Relaxed structures: CaPt2Au4

A uniaxial stress strained CaPt2Au4 along [110]. Positive strain is tensile. Indices refer to the conventional cell of the ordered crystal (I4/mmm). The atoms and the rest of the lattice relaxed, so that the only stress is the imposed one.

CaPt2Au4 (I4/mmm), relaxed in HSE06:
{"group": "I4/mmm", "cell": {"a": 6.893, "c": 5.492}, "sites": [["Au", "8h", 0.202, 0.202, 0.5], ["Ca", "2a", 0, 0, 0], ["Pt", "4d", 0, 0.5, 0.25]]}

CaPt2Au4 (I4/mmm), -2.4% uniaxial strain along [110], relaxed in r2SCAN:
{"group": "Fmmm", "cell": {"a": 5.515, "b": 9.518, "c": 9.813}, "sites": [["Au", "8h", 0, 0.2006, 0.5], ["Au", "8i", 0, 0, 0.2953], ["Ca", "4a", 0, 0, 0], ["Pt", "8f", 0.25, 0.25, 0.25]]}

CaPt2Au4 (I4/mmm), -2.4% uniaxial strain along [110], relaxed in PBEsol:
{"group": "Fmmm", "cell": {"a": 5.46, "b": 9.449, "c": 9.743}, "sites": [["Au", "8h", 0, 0.2007, 0.5], ["Au", "8i", 0, 0, 0.2955], ["Ca", "4a", 0, 0, 0], ["Pt", "8f", 0.25, 0.25, 0.25]]}

CaPt2Au4 (I4/mmm), -2.4% uniaxial strain along [110], relaxed in HSE06:
{"group": "Fmmm", "cell": {"a": 5.533, "b": 9.514, "c": 9.83}, "sites": [["Au", "8h", 0, 0.2002, 0.5], ["Au", "8i", 0, 0, 0.2953], ["Ca", "4a", 0, 0, 0], ["Pt", "8f", 0.25, 0.25, 0.25]]}

CaPt2Au4 (I4/mmm), -1.2% uniaxial strain along [110], relaxed in r2SCAN:
{"group": "Fmmm", "cell": {"a": 5.487, "b": 9.635, "c": 9.781}, "sites": [["Au", "8h", 0, 0.2015, 0.5], ["Au", "8i", 0, 0, 0.2966], ["Ca", "4a", 0, 0, 0], ["Pt", "8f", 0.25, 0.25, 0.25]]}

CaPt2Au4 (I4/mmm), -1.2% uniaxial strain along [110], relaxed in PBEsol:
{"group": "Fmmm", "cell": {"a": 5.434, "b": 9.565, "c": 9.711}, "sites": [["Au", "8h", 0, 0.2015, 0.5], ["Au", "8i", 0, 0, 0.2967], ["Ca", "4a", 0, 0, 0], ["Pt", "8f", 0.25, 0.25, 0.25]]}

CaPt2Au4 (I4/mmm), -1.2% uniaxial strain along [110], relaxed in HSE06:
{"group": "Fmmm", "cell": {"a": 5.512, "b": 9.63, "c": 9.787}, "sites": [["Au", "8h", 0, 0.2012, 0.5], ["Au", "8i", 0, 0, 0.2967], ["Ca", "4a", 0, 0, 0], ["Pt", "8f", 0.25, 0.25, 0.25]]}

CaPt2Au4 (I4/mmm), +1.2% uniaxial strain along [110], relaxed in r2SCAN:
{"group": "Fmmm", "cell": {"a": 5.437, "b": 9.723, "c": 9.869}, "sites": [["Au", "8h", 0, 0.201, 0.5], ["Au", "8i", 0, 0, 0.2973], ["Ca", "4a", 0, 0, 0], ["Pt", "8f", 0.25, 0.25, 0.25]]}

CaPt2Au4 (I4/mmm), +1.2% uniaxial strain along [110], relaxed in PBEsol:
{"group": "Fmmm", "cell": {"a": 5.388, "b": 9.652, "c": 9.797}, "sites": [["Au", "8h", 0, 0.201, 0.5], ["Au", "8i", 0, 0, 0.2974], ["Ca", "4a", 0, 0, 0], ["Pt", "8f", 0.25, 0.25, 0.25]]}

CaPt2Au4 (I4/mmm), +1.2% uniaxial strain along [110], relaxed in HSE06:
{"group": "Fmmm", "cell": {"a": 5.472, "b": 9.711, "c": 9.864}, "sites": [["Au", "8h", 0, 0.2007, 0.5], ["Au", "8i", 0, 0, 0.2973], ["Ca", "4a", 0, 0, 0], ["Pt", "8f", 0.25, 0.25, 0.25]]}

CaPt2Au4 (I4/mmm), +2.4% uniaxial strain along [110], relaxed in r2SCAN:
{"group": "Fmmm", "cell": {"a": 5.415, "b": 9.696, "c": 9.986}, "sites": [["Au", "8h", 0, 0.1998, 0.5], ["Au", "8i", 0, 0, 0.2968], ["Ca", "4a", 0, 0, 0], ["Pt", "8f", 0.25, 0.25, 0.25]]}

CaPt2Au4 (I4/mmm), +2.4% uniaxial strain along [110], relaxed in PBEsol:
{"group": "Fmmm", "cell": {"a": 5.368, "b": 9.624, "c": 9.913}, "sites": [["Au", "8h", 0, 0.1998, 0.5], ["Au", "8i", 0, 0, 0.297], ["Ca", "4a", 0, 0, 0], ["Pt", "8f", 0.25, 0.25, 0.25]]}

CaPt2Au4 (I4/mmm), +2.4% uniaxial strain along [110], relaxed in HSE06:
{"group": "Fmmm", "cell": {"a": 5.452, "b": 9.675, "c": 9.981}, "sites": [["Au", "8h", 0, 0.1995, 0.5], ["Au", "8i", 0, 0, 0.2966], ["Ca", "4a", 0, 0, 0], ["Pt", "8f", 0.25, 0.25, 0.25]]}

CaPt2Au4 (I4/mmm), +2.4% uniaxial strain along [110], other dimensions held, relaxed in r2SCAN:
{"group": "Fmmm", "cell": {"a": 5.461, "b": 9.752, "c": 9.986}, "sites": [["Au", "8h", 0, 0.2003, 0.5], ["Au", "8i", 0, 0, 0.2969], ["Ca", "4a", 0, 0, 0], ["Pt", "8f", 0.25, 0.25, 0.25]]}

CaPt2Au4 (I4/mmm), +2.4% uniaxial strain along [110], other dimensions held, relaxed in PBEsol:
{"group": "Fmmm", "cell": {"a": 5.41, "b": 9.681, "c": 9.913}, "sites": [["Au", "8h", 0, 0.2003, 0.5], ["Au", "8i", 0, 0, 0.2971], ["Ca", "4a", 0, 0, 0], ["Pt", "8f", 0.25, 0.25, 0.25]]}

CaPt2Au4 (I4/mmm), +2.4% uniaxial strain along [110], other dimensions held, relaxed in HSE06:
{"group": "Fmmm", "cell": {"a": 5.492, "b": 9.747, "c": 9.981}, "sites": [["Au", "8h", 0, 0.2001, 0.5], ["Au", "8i", 0, 0, 0.2969], ["Ca", "4a", 0, 0, 0], ["Pt", "8f", 0.25, 0.25, 0.25]]}
